Tetragonal InNaO from first principles

This crystal was built from InCuO (Cmme; itself made from Cu2O by substitution) by replacing Cu by Na.

PBE: plane-wave DFT (VASP), gave the structure
SevenNet-l3i5: machine-learned potential, relaxed for itself

Computing times, on virtual CPUs of a shared server
Method | k-points | One run
PBE (VASP) | 8×8×9 | 2.6 min on 1 CPU
SevenNet-l3i5 | n/a | under 1 s on 1 CPU
One run is the wall time to compute the 6-atom cell from scratch, at fixed geometry with those k-points, plus any analysis of its bands, orbitals and charges, which differs between methods.

An atom moved by 0.9 Å as the cell relaxed, so its bonds may not be those that it was built with. The cell's proportions changed by 48% as it relaxed. A machine-learned potential finds that this structure, once disturbed, distorts and gains at least 8 meV per atom. The density of states is a broadened average over interpolated bands, and can be 20% or more from the value at the Fermi level itself.

The crystal is tetragonal (P4/mmm). Its 6-atom cell in JSON:
{"lattice_angstrom": [[3.4142, -4.5101, 0.0], [3.4142, 4.5101, 0.0], [0.0, 0.0, 3.4142]], "species": ["O", "O", "Na", "Na", "In", "In"], "fractional": [[0.25, 0.75, 0.5], [0.75, 0.25, 0.5], [0.0, 0.5, 0.0], [0.5, 0.0, 0.0], [0.5, 0.5, 0.5], [0.0, 0.0, 0.5]]}

Formation energy (eV/atom): PBE gives −0.926, SevenNet-l3i5 gives −0.894
Volume per atom (Å³): PBE gives 17.52, SevenNet-l3i5 gives 16.52
Bulk modulus (GPa): SevenNet-l3i5 gives 37
Density of states within 0.4 eV of E_F (states/eV per atom): PBE gives 0.24

It has no band gap in PBE, and the states at the Fermi level are mainly O p and In p.

At 0 K, SevenNet-l3i5 finds it unstable, with imaginary vibration at the zone centre (down to 242i cm⁻¹).